Relaxed structures: C4N5S3

In C4N5S3 at 4.5 GPa, every S atom was replaced by O, Se or Te. Each began in the structure of C4N5S3, and the atoms and the lattice relaxed at 4.5 GPa within its symmetry.

C4N5S3 (P-1), at 4.5 GPa, relaxed in r2SCAN+rVV10:
{"group": "P-1", "cell": {"a": 3.901, "b": 8.031, "c": 9.41, "alpha": 70.54, "beta": 86.45, "gamma": 83.44}, "sites": [["C", "2i", 0.1906, 0.7818, 0.6642], ["C", "2i", 0.3082, 0.6535, 0.8036], ["C", "2i", 0.4159, 0.1418, 0.1503], ["C", "2i", 0.4549, 0.9883, 0.7118], ["N", "2i", 0.0424, 0.5059, 0.3198], ["N", "2i", 0.2165, 0.0763, 0.076], ["N", "2i", 0.257, 0.9496, 0.6181], ["N", "2i", 0.4466, 0.8505, 0.3118], ["N", "2i", 0.4938, 0.3109, 0.1031], ["S", "2i", 0.0417, 0.3059, 0.4378], ["S", "2i", 0.1628, 0.4501, 0.835], ["S", "2i", 0.2124, 0.8662, 0.1715]]}

C4N5O3 (P-1), at 4.5 GPa, relaxed in r2SCAN+D3(BJ):
{"group": "P-1", "cell": {"a": 3.763, "b": 7.436, "c": 9.062, "alpha": 71.4, "beta": 85.23, "gamma": 84.22}, "sites": [["C", "2i", 0.2088, 0.7734, 0.6583], ["C", "2i", 0.354, 0.6349, 0.7909], ["C", "2i", 0.4034, 0.1458, 0.153], ["C", "2i", 0.4496, 0.9942, 0.7131], ["N", "2i", 0.0456, 0.4904, 0.67], ["N", "2i", 0.2084, 0.0641, 0.0841], ["N", "2i", 0.2453, 0.9544, 0.6131], ["N", "2i", 0.4432, 0.8395, 0.2983], ["N", "2i", 0.4437, 0.3349, 0.112], ["O", "2i", 0.024, 0.6807, 0.5887], ["O", "2i", 0.2375, 0.8751, 0.1734], ["O", "2i", 0.2485, 0.4666, 0.7929]]}

C4N5O3 (P-1), at 4.5 GPa, relaxed in rVV10:
{"group": "P-1", "cell": {"a": 3.776, "b": 7.41, "c": 9.132, "alpha": 71.72, "beta": 85.24, "gamma": 83.84}, "sites": [["C", "2i", 0.2053, 0.7726, 0.6583], ["C", "2i", 0.342, 0.6352, 0.7937], ["C", "2i", 0.4116, 0.1422, 0.1528], ["C", "2i", 0.4476, 0.9971, 0.7113], ["N", "2i", 0.0317, 0.4859, 0.6736], ["N", "2i", 0.2142, 0.0605, 0.0838], ["N", "2i", 0.2466, 0.9546, 0.6112], ["N", "2i", 0.4422, 0.8346, 0.3032], ["N", "2i", 0.4596, 0.3321, 0.1087], ["O", "2i", 0.0193, 0.679, 0.5877], ["O", "2i", 0.2308, 0.464, 0.7997], ["O", "2i", 0.2366, 0.8687, 0.1761]]}

C4N5O3 (P-1), at 4.5 GPa, relaxed in HSE06+D3(BJ):
{"group": "P-1", "cell": {"a": 3.763, "b": 7.481, "c": 9.137, "alpha": 70.78, "beta": 85.74, "gamma": 84.79}, "sites": [["C", "2i", 0.2157, 0.7739, 0.6579], ["C", "2i", 0.3656, 0.6347, 0.7889], ["C", "2i", 0.3961, 0.1471, 0.1541], ["C", "2i", 0.4532, 0.993, 0.7137], ["N", "2i", 0.0601, 0.4933, 0.6681], ["N", "2i", 0.2057, 0.0642, 0.0859], ["N", "2i", 0.2477, 0.9541, 0.6141], ["N", "2i", 0.4317, 0.3361, 0.1147], ["N", "2i", 0.4429, 0.8421, 0.2953], ["O", "2i", 0.0345, 0.6803, 0.5894], ["O", "2i", 0.2391, 0.878, 0.1724], ["O", "2i", 0.2622, 0.4686, 0.7882]]}

C4N5Se3 (P-1), at 4.5 GPa, relaxed in r2SCAN+D3(BJ):
{"group": "P-1", "cell": {"a": 3.988, "b": 8.269, "c": 9.696, "alpha": 71.29, "beta": 86.93, "gamma": 82.58}, "sites": [["C", "2i", 0.2069, 0.7845, 0.6659], ["C", "2i", 0.3183, 0.6634, 0.8018], ["C", "2i", 0.4061, 0.138, 0.1521], ["C", "2i", 0.4701, 0.9867, 0.7112], ["N", "2i", 0.052, 0.5088, 0.321], ["N", "2i", 0.2144, 0.0819, 0.074], ["N", "2i", 0.276, 0.9451, 0.6214], ["N", "2i", 0.4441, 0.856, 0.3181], ["N", "2i", 0.49, 0.3003, 0.1082], ["Se", "2i", 0.0365, 0.3013, 0.4487], ["Se", "2i", 0.1661, 0.4482, 0.8446], ["Se", "2i", 0.1976, 0.8575, 0.1697]]}

C4N5Se3 (P-1), at 4.5 GPa, relaxed in HSE06+D3(BJ):
{"group": "P-1", "cell": {"a": 3.963, "b": 8.214, "c": 9.641, "alpha": 71.27, "beta": 87.03, "gamma": 82.61}, "sites": [["C", "2i", 0.2064, 0.7847, 0.6656], ["C", "2i", 0.3196, 0.6627, 0.802], ["C", "2i", 0.4046, 0.1376, 0.1517], ["C", "2i", 0.47, 0.9877, 0.7115], ["N", "2i", 0.0516, 0.5082, 0.321], ["N", "2i", 0.2133, 0.0803, 0.0741], ["N", "2i", 0.2758, 0.9457, 0.6213], ["N", "2i", 0.4439, 0.855, 0.3171], ["N", "2i", 0.4875, 0.3007, 0.108], ["Se", "2i", 0.0387, 0.3009, 0.4487], ["Se", "2i", 0.1667, 0.4475, 0.8441], ["Se", "2i", 0.1971, 0.8561, 0.1692]]}

C4N5Te3 (P-1), at 4.5 GPa, relaxed in r2SCAN+D3(BJ):
{"group": "P-1", "cell": {"a": 4.006, "b": 8.852, "c": 9.857, "alpha": 103.24, "beta": 90.14, "gamma": 98.72}, "sites": [["C", "2i", 0.2424, 0.1854, 0.6568], ["C", "2i", 0.3535, 0.8897, 0.1577], ["C", "2i", 0.3664, 0.2911, 0.784], ["C", "2i", 0.4853, 0.0039, 0.287], ["N", "2i", 0.0094, 0.4845, 0.6494], ["N", "2i", 0.1608, 0.9376, 0.0733], ["N", "2i", 0.3072, 0.0384, 0.624], ["N", "2i", 0.4067, 0.1462, 0.3075], ["N", "2i", 0.4372, 0.7452, 0.1241], ["Te", "2i", 0.0088, 0.7186, 0.4821], ["Te", "2i", 0.1304, 0.1669, 0.1388], ["Te", "2i", 0.2354, 0.5142, 0.8314]]}

C4N5Te3 (P-1), at 4.5 GPa, relaxed in r2SCAN+rVV10:
{"group": "P-1", "cell": {"a": 3.98, "b": 8.858, "c": 9.846, "alpha": 76.6, "beta": 89.89, "gamma": 81.35}, "sites": [["C", "2i", 0.2413, 0.8158, 0.6561], ["C", "2i", 0.3534, 0.1094, 0.1585], ["C", "2i", 0.3656, 0.7099, 0.7833], ["C", "2i", 0.485, 0.9952, 0.2878], ["N", "2i", 0.0105, 0.5152, 0.6492], ["N", "2i", 0.16, 0.0619, 0.0739], ["N", "2i", 0.3058, 0.963, 0.6232], ["N", "2i", 0.4051, 0.8528, 0.3084], ["N", "2i", 0.4377, 0.254, 0.1246], ["Te", "2i", 0.0099, 0.2811, 0.4827], ["Te", "2i", 0.1305, 0.8326, 0.1387], ["Te", "2i", 0.2364, 0.4863, 0.8316]]}

C4N5Te3 (P-1), at 4.5 GPa, relaxed in HSE06+D3(BJ):
{"group": "P-1", "cell": {"a": 3.893, "b": 8.841, "c": 9.83, "alpha": 75.31, "beta": 89.5, "gamma": 82.73}, "sites": [["C", "2i", 0.2413, 0.8158, 0.6551], ["C", "2i", 0.3502, 0.1098, 0.159], ["C", "2i", 0.3659, 0.7081, 0.7826], ["C", "2i", 0.485, 0.9934, 0.288], ["N", "2i", 0.0179, 0.513, 0.6484], ["N", "2i", 0.1554, 0.0617, 0.0748], ["N", "2i", 0.3052, 0.9649, 0.6231], ["N", "2i", 0.4062, 0.8493, 0.307], ["N", "2i", 0.4364, 0.2557, 0.1252], ["Te", "2i", 0.0134, 0.282, 0.4822], ["Te", "2i", 0.1341, 0.8308, 0.1366], ["Te", "2i", 0.239, 0.4822, 0.8317]]}
